Relaxed structures: Nb2C

In Nb2C, one Nb atom in 16 (site 2 of 2) was replaced by Ti, V or Ta. All runs used one cell of 24 atoms, in which the atoms and the lattice relaxed.

Ti substituting for Nb (site 2 of 2) in Nb2C (Pnma), 1 in 16, relaxed in r2SCAN:
24
Lattice="0.0156 3.104 4.9654 0.0156 -3.104 4.9654 10.914 0 0.0342" pbc="T T T"
Nb 8.691 -0.778 1.317
Nb 5.957 0.776 1.276
C 6.817 -0.777 2.546
C 4.083 0.776 2.471
Nb 4.962 -0.769 3.729
Ti 2.237 0.776 3.697
Nb 4.962 2.321 3.729
Nb 7.701 -2.328 3.801
Nb 10.461 -0.77 3.759
Nb 7.698 0.776 3.804
Nb 10.461 2.322 3.759
C 1.389 -0.767 4.923
C 1.389 2.319 4.923
C 9.579 -2.328 5.021
C 9.578 0.776 5.02
Nb 0.5 -2.328 6.183
Nb 3.236 -0.781 6.175
Nb 0.515 0.776 6.18
Nb 5.963 0.776 6.244
Nb 3.236 2.333 6.175
Nb 8.707 -0.774 6.282
C 4.118 0.776 7.436
C 6.832 -0.775 7.511
Nb 2.256 0.776 8.656

Ti substituting for Nb (site 2 of 2) in Nb2C (Pnma), 1 in 16, relaxed in PBEsol:
24
Lattice="0.0184 3.0829 4.9379 0.0184 -3.0829 4.9379 10.8074 0 0.0404" pbc="T T T"
Nb 8.6 -0.772 1.304
Nb 5.887 0.771 1.272
C 6.755 -0.772 2.528
C 4.039 0.771 2.471
Nb 4.926 -0.764 3.713
Nb 10.374 -0.765 3.743
Ti 2.224 0.771 3.687
Nb 4.926 2.306 3.713
Nb 10.374 2.307 3.743
Nb 7.635 -2.312 3.774
Nb 7.631 0.771 3.777
C 1.384 -0.761 4.905
C 1.384 2.302 4.905
C 9.484 -2.312 4.988
C 9.483 0.771 4.989
Nb 0.488 -2.312 6.149
Nb 0.501 0.771 6.146
Nb 3.201 -0.776 6.155
Nb 8.618 -0.769 6.242
Nb 5.898 0.771 6.212
Nb 3.201 2.317 6.155
C 4.079 0.771 7.405
C 6.773 -0.77 7.466
Nb 2.245 0.771 8.618

Ti substituting for Nb (site 2 of 2) in Nb2C (Pnma), 1 in 16, relaxed in HSE06:
24
Lattice="0.0104 3.0809 4.9422 0.0104 -3.0809 4.9422 10.8703 0 0.0227" pbc="T T T"
Nb 8.654 -0.771 1.308
Nb 5.934 0.77 1.271
C 4.064 0.77 2.448
C 6.788 -0.771 2.532
Nb 4.936 -0.763 3.698
Nb 10.407 -0.764 3.741
Ti 2.222 0.77 3.669
Nb 10.407 2.304 3.741
Nb 7.665 -2.311 3.781
Nb 7.661 0.77 3.784
C 1.377 -0.762 4.893
C 1.377 2.302 4.893
C 9.537 -2.311 4.997
C 9.535 0.77 4.996
Nb 0.5 -2.311 6.148
Nb 3.219 -0.774 6.133
Nb 0.512 0.77 6.146
Nb 3.219 2.315 6.133
Nb 5.935 0.77 6.216
Nb 8.665 -0.769 6.25
C 4.094 0.77 7.39
C 6.798 -0.769 7.474
Nb 4.946 -0.777 8.64
Nb 2.24 0.77 8.606

V substituting for Nb (site 2 of 2) in Nb2C (Pnma), 1 in 16, relaxed in r2SCAN:
24
Lattice="0.0205 3.082 4.956 0.0205 -3.082 4.956 10.9077 0 0.0449" pbc="T T T"
Nb 8.7 -0.768 1.344
Nb 5.943 0.77 1.296
C 4.032 0.77 2.496
C 6.812 -0.77 2.564
Nb 4.945 -0.762 3.736
V 2.232 0.77 3.693
Nb 4.945 2.303 3.736
Nb 7.688 -2.311 3.832
Nb 10.449 -0.767 3.757
Nb 7.69 0.77 3.823
Nb 10.449 2.308 3.757
C 1.417 -0.735 4.867
C 1.417 2.276 4.867
C 9.594 -2.311 5.03
C 9.579 0.77 5.026
Nb 0.531 0.77 6.144
Nb 0.55 -2.311 6.173
Nb 3.243 -0.769 6.152
Nb 5.975 0.77 6.249
Nb 3.243 2.31 6.152
Nb 8.721 -0.773 6.3
C 4.126 0.77 7.416
C 6.833 -0.771 7.52
Nb 2.251 0.77 8.596

V substituting for Nb (site 2 of 2) in Nb2C (Pnma), 1 in 16, relaxed in PBEsol:
24
Lattice="0.0242 3.0642 4.9275 0.0242 -3.0642 4.9275 10.7994 0 0.0532" pbc="T T T"
Nb 8.609 -0.763 1.335
Nb 5.873 0.766 1.297
C 6.75 -0.766 2.549
C 3.989 0.766 2.494
Nb 4.906 -0.758 3.72
Nb 10.361 -0.761 3.741
V 2.222 0.766 3.682
Nb 4.906 2.29 3.72
Nb 10.361 2.293 3.741
Nb 7.621 -2.298 3.808
Nb 7.622 0.766 3.799
C 1.41 -0.731 4.848
C 1.41 2.263 4.848
C 9.498 -2.298 4.998
C 9.483 0.766 4.997
Nb 0.539 -2.298 6.132
Nb 3.209 -0.764 6.128
Nb 0.52 0.766 6.109
Nb 3.209 2.296 6.128
Nb 5.914 0.766 6.218
Nb 8.633 -0.769 6.263
C 4.09 0.766 7.383
C 6.775 -0.766 7.477
Nb 2.242 0.766 8.555

V substituting for Nb (site 2 of 2) in Nb2C (Pnma), 1 in 16, relaxed in HSE06:
24
Lattice="0.0176 3.0604 4.9332 0.0176 -3.0604 4.9332 10.8507 0 0.0386" pbc="T T T"
Nb 8.653 -0.762 1.334
Nb 5.909 0.765 1.292
C 4.007 0.765 2.482
C 6.776 -0.765 2.55
Nb 4.918 -0.757 3.71
Nb 10.388 -0.764 3.741
V 2.216 0.765 3.675
Nb 4.918 2.287 3.71
Nb 10.388 2.294 3.741
Nb 7.644 -2.295 3.811
Nb 7.648 0.765 3.802
C 1.408 -0.727 4.837
C 1.408 2.257 4.837
C 9.543 -2.295 5.007
C 9.526 0.765 5.002
Nb 0.55 -2.295 6.142
Nb 3.222 -0.763 6.12
Nb 0.526 0.765 6.112
Nb 3.222 2.293 6.12
Nb 5.94 0.765 6.221
Nb 8.671 -0.768 6.268
C 4.1 0.765 7.375
C 6.794 -0.765 7.483
Nb 2.237 0.765 8.554

Ta substituting for Nb (site 2 of 2) in Nb2C (Pnma), 1 in 16, relaxed in r2SCAN:
24
Lattice="0.0039 3.093 4.9744 0.0039 -3.093 4.9744 10.9659 0 0.0086" pbc="T T T"
Nb 8.735 -0.772 1.321
Nb 5.983 0.773 1.271
C 6.848 -0.773 2.541
C 4.117 0.773 2.45
Nb 4.981 -0.773 3.72
Ta 2.236 0.773 3.661
Nb 7.717 -2.32 3.809
Nb 10.47 -0.771 3.755
Nb 7.717 0.773 3.809
Nb 10.47 2.318 3.755
C 1.37 -0.769 4.922
C 1.37 2.316 4.922
C 9.607 -2.32 5.027
C 9.605 0.773 5.027
Nb 0.511 -2.32 6.196
Nb 3.254 -0.773 6.152
Nb 0.504 0.773 6.197
Nb 5.991 0.773 6.245
Nb 3.254 2.319 6.152
Nb 8.739 -0.774 6.296
C 4.128 0.773 7.418
C 6.852 -0.773 7.516
Nb 2.242 0.773 8.632
Nb 4.985 -0.774 8.694

Ta substituting for Nb (site 2 of 2) in Nb2C (Pnma), 1 in 16, relaxed in PBEsol:
24
Lattice="0.0033 3.0724 4.9461 0.0033 -3.0724 4.9461 10.8677 0 0.0073" pbc="T T T"
Nb 8.653 -0.767 1.31
Nb 5.923 0.768 1.264
C 4.078 0.768 2.438
C 6.791 -0.768 2.522
Ta 2.219 0.768 3.642
Nb 4.943 -0.768 3.696
Nb 10.382 -0.767 3.735
Nb 10.382 2.303 3.735
Nb 7.652 -2.304 3.783
Nb 7.652 0.768 3.783
C 1.361 -0.765 4.9
C 1.361 2.302 4.9
C 9.515 -2.304 4.993
C 9.514 0.768 4.994
Nb 3.22 -0.768 6.119
Nb 3.22 2.304 6.119
Nb 0.497 -2.304 6.16
Nb 0.492 0.768 6.162
Nb 5.929 0.768 6.21
Nb 8.656 -0.769 6.256
C 4.085 0.768 7.379
C 6.794 -0.768 7.468
Nb 4.947 -0.768 8.642
Nb 2.225 0.768 8.587

Ta substituting for Nb (site 2 of 2) in Nb2C (Pnma), 1 in 16, relaxed in HSE06:
24
Lattice="0.0029 3.0738 4.9538 0.0029 -3.0738 4.9538 10.9008 0 0.0063" pbc="T T T"
Nb 8.68 -0.768 1.311
Nb 5.947 0.768 1.268
C 4.097 0.768 2.435
C 6.807 -0.769 2.529
Ta 2.224 0.768 3.647
Nb 4.953 -0.768 3.697
Nb 10.407 -0.767 3.743
Nb 10.407 2.304 3.743
Nb 7.674 -2.305 3.787
Nb 7.673 0.768 3.787
C 1.359 -0.767 4.905
C 1.359 2.304 4.905
C 9.548 -2.305 5.005
C 9.547 0.768 5.005
Nb 3.232 -0.768 6.128
Nb 3.232 2.305 6.128
Nb 0.503 -2.305 6.166
Nb 0.499 0.768 6.168
Nb 5.953 0.768 6.222
Nb 8.683 -0.769 6.264
C 4.102 0.768 7.386
C 6.81 -0.768 7.483
Nb 2.229 0.768 8.601
Nb 4.956 -0.769 8.651
